HfCuGa (Immm)

HfCuGa was derived from HfCuZn (Immm) by replacing Zn by Ga.

r2SCAN: meta-GGA DFT, gave the structure
PBEsol: plane-wave DFT, relaxed for itself

Computing times, on virtual CPUs of a shared AMD EPYC server
Method | k-points | One run
r2SCAN | 11×11×11 | 2.2 min on 1 CPU
PBEsol | 11×11×11 | 85 s on 1 CPU
r2SCAN+SOC | 11×11×11 | 94 s on 4 CPUs
HSE06 | 9×9×9 | 42 s on 12 CPUs
One run is the wall time to compute the 6-atom cell from scratch, at fixed geometry with those k-points, plus any analysis of its bands, orbitals and charges, which differs between methods.

A machine-learned potential finds that this structure, once disturbed, distorts and gains at least 14 meV per atom. The plasma energy is the unscreened one, from the bands' slopes on the Fermi surface, which was sampled on a fine grid of its own, and not on the k-mesh. It is not the plasmon's energy, which is shifted by transitions between bands. Among metals that have been measured, Drude fits to optical data mostly come within 10% of such values for simple and noble metals. They are up to about 40% lower for transition metals and their compounds, and lower still for strongly correlated ones. The mean over directions is a root mean square. Spin-orbit coupling can matter with Hf: in tests on metals with 5d elements, it lowered the plasma energy by 5% typically and 17% at most. The product ρλ of resistivity and mean free path follows from the Fermi surface alone, which was sampled on a fine grid of its own, and not on the k-mesh. It assumes one mean free path λ for all electrons, and gives neither ρ nor λ by itself. The smaller it is, the less resistivity a thin film's or wire's surfaces add. As a guide to real films it is rough: among metals that have been measured, fits to resistivity against thickness match it for some, and are larger for most, at times tenfold. The mean over directions is a harmonic one. Spin-orbit coupling can matter with Hf: in tests on W and Pt, it raised ρλ by 10 to 25%.

Property | r2SCAN | PBEsol
Formation energy (eV/atom) | −0.389 | −0.383
Volume per atom (Å³) | 16.03 | 15.75
Drude plasma energy (mean over directions), in eV | 4.49 | 4.36
Resistivity times mean free path, ρλ (mean over directions), in 10⁻¹⁶ Ω m² | 12.4 | 12.0

It has no band gap in r2SCAN. It has none in HSE06 either.

At 0 K, PBEsol finds it unstable, with imaginary vibration at the zone centre (down to 66i cm⁻¹).

{"space_group": "Immm (No. 71)", "abc_angstrom": [4.161, 6.31, 7.324], "angles": [90, 90, 90], "sites": [["Cu", "4i", 0, 0, 0.3348], ["Ga", "4j", 0.5, 0, 0.1704], ["Hf", "4g", 0, 0.2558, 0]]}